Relaxed structures: HfTiNi2W2

In HfTiNi2W2, every Ni atom was replaced by Co, Pd or Pt. Each began in the structure of HfTiNi2W2, and the atoms and the lattice relaxed within its symmetry.

HfTiNi2W2 (Imm2), relaxed in r2SCAN+rVV10:
{"group": "Imm2", "cell": {"a": 4.976, "b": 4.991, "c": 7.348}, "sites": [["Hf", "2a", 0, 0, 0.0006], ["Ni", "4c", 0.2447, 0, 0.6292], ["Ti", "2b", 0, 0.5, 0.741], ["W", "4d", 0, 0.2485, 0.375]]}

HfTiNi2W2 (Imm2), relaxed in HSE03:
{"group": "Imm2", "cell": {"a": 4.958, "b": 4.99, "c": 7.459}, "sites": [["Hf", "2a", 0, 0, 0.9989], ["Ni", "4d", 0, 0.2407, 0.3673], ["Ti", "2b", 0, 0.5, 0.7665], ["W", "4c", 0.248, 0, 0.625]]}

HfTiCo2W2 (Imm2), relaxed in PBEsol:
{"group": "Imm2", "cell": {"a": 5.035, "b": 5.04, "c": 7.044}, "sites": [["Co", "4d", 0, 0.25, 0.6261], ["Hf", "2a", 0, 0, 0.9989], ["Ti", "2b", 0, 0.5, 0.246], ["W", "4c", 0.2493, 0, 0.3765]]}

HfTiCo2W2 (Imm2), relaxed in r2SCAN+rVV10:
{"group": "Imm2", "cell": {"a": 5.029, "b": 5.067, "c": 7.068}, "sites": [["Co", "4d", 0, 0.2499, 0.6262], ["Hf", "2a", 0, 0, 0.999], ["Ti", "2b", 0, 0.5, 0.2456], ["W", "4c", 0.2493, 0, 0.3765]]}

HfTiCo2W2 (Imm2), relaxed in HSE06:
{"group": "Imm2", "cell": {"a": 4.969, "b": 5.106, "c": 7.135}, "sites": [["Co", "4d", 0, 0.2496, 0.6268], ["Hf", "2a", 0, 0, 0.0015], ["Ti", "2b", 0, 0.5, 0.2413], ["W", "4c", 0.2496, 0, 0.3767]]}

HfTiPd2W2 (Imm2), relaxed in PBEsol:
{"group": "Imm2", "cell": {"a": 5.03, "b": 5.174, "c": 7.713}, "sites": [["Hf", "2a", 0, 0, 0.9965], ["Pd", "4d", 0, 0.2465, 0.3702], ["Ti", "2b", 0, 0.5, 0.7645], ["W", "4c", 0.2485, 0, 0.6243]]}

HfTiPd2W2 (Imm2), relaxed in r2SCAN+rVV10:
{"group": "Imm2", "cell": {"a": 5.033, "b": 5.19, "c": 7.748}, "sites": [["Hf", "2a", 0, 0, 0.9963], ["Pd", "4d", 0, 0.2465, 0.3702], ["Ti", "2b", 0, 0.5, 0.7646], ["W", "4c", 0.2484, 0, 0.6243]]}

HfTiPd2W2 (Imm2), relaxed in HSE06:
{"group": "Imm2", "cell": {"a": 5.012, "b": 5.208, "c": 7.801}, "sites": [["Hf", "2a", 0, 0, 0.9973], ["Pd", "4d", 0, 0.2447, 0.3671], ["Ti", "2b", 0, 0.5, 0.7706], ["W", "4c", 0.2475, 0, 0.6239]]}

HfTiPt2W2 (Imm2), relaxed in PBEsol:
{"group": "Imm2", "cell": {"a": 5.056, "b": 5.247, "c": 7.65}, "sites": [["Hf", "2a", 0, 0, 0.9973], ["Pt", "4d", 0, 0.2465, 0.3698], ["Ti", "2b", 0, 0.5, 0.7658], ["W", "4c", 0.2487, 0, 0.6237]]}

HfTiPt2W2 (Imm2), relaxed in r2SCAN+rVV10:
{"group": "Imm2", "cell": {"a": 5.059, "b": 5.262, "c": 7.673}, "sites": [["Hf", "2a", 0, 0, 0.997], ["Pt", "4d", 0, 0.2467, 0.3698], ["Ti", "2b", 0, 0.5, 0.766], ["W", "4c", 0.2486, 0, 0.6237]]}

HfTiPt2W2 (Imm2), relaxed in HSE03:
{"group": "Imm2", "cell": {"a": 5.048, "b": 5.278, "c": 7.712}, "sites": [["Hf", "2a", 0, 0, 0.9989], ["Pt", "4d", 0, 0.2459, 0.368], ["Ti", "2b", 0, 0.5, 0.7687], ["W", "4c", 0.2483, 0, 0.6232]]}

HfTiPt2W2 (Imm2), relaxed in HSE06:
{"group": "Imm2", "cell": {"a": 5.038, "b": 5.28, "c": 7.712}, "sites": [["Hf", "2a", 0, 0, 0.9998], ["Pt", "4d", 0, 0.2458, 0.3675], ["Ti", "2b", 0, 0.5, 0.7691], ["W", "4c", 0.2481, 0, 0.6231]]}

HfTiPt2W2 (Imm2), held on the lattice of HfTiNi2W2, relaxed in r2SCAN:
{"group": "Imm2", "cell": {"a": 4.991, "b": 4.998, "c": 7.383}, "sites": [["Hf", "2a", 0, 0, 0.0025], ["Pt", "4c", 0.2487, 0, 0.6267], ["Ti", "2b", 0, 0.5, 0.743], ["W", "4d", 0, 0.2491, 0.3756]]}

HfTiPt2W2 (Imm2), held on the lattice of HfTiNi2W2, relaxed in PBEsol:
{"group": "Imm2", "cell": {"a": 4.957, "b": 4.991, "c": 7.322}, "sites": [["Hf", "2a", 0, 0, 0.0024], ["Pt", "4c", 0.2489, 0, 0.6263], ["Ti", "2b", 0, 0.5, 0.7441], ["W", "4d", 0, 0.2491, 0.3754]]}

HfTiPt2W2 (Imm2), held on the lattice of HfTiNi2W2, relaxed in r2SCAN+rVV10:
{"group": "Imm2", "cell": {"a": 4.975, "b": 4.992, "c": 7.347}, "sites": [["Hf", "2a", 0, 0, 0.0024], ["Pt", "4c", 0.2488, 0, 0.6265], ["Ti", "2b", 0, 0.5, 0.7436], ["W", "4d", 0, 0.2491, 0.3756]]}

HfTiPt2W2 (Imm2), held on the lattice of HfTiNi2W2, relaxed in HSE06:
{"group": "Imm2", "cell": {"a": 4.952, "b": 4.989, "c": 7.462}, "sites": [["Hf", "2a", 0, 0, 0.9988], ["Pt", "4d", 0, 0.2485, 0.3726], ["Ti", "2b", 0, 0.5, 0.7577], ["W", "4c", 0.2489, 0, 0.6242]]}
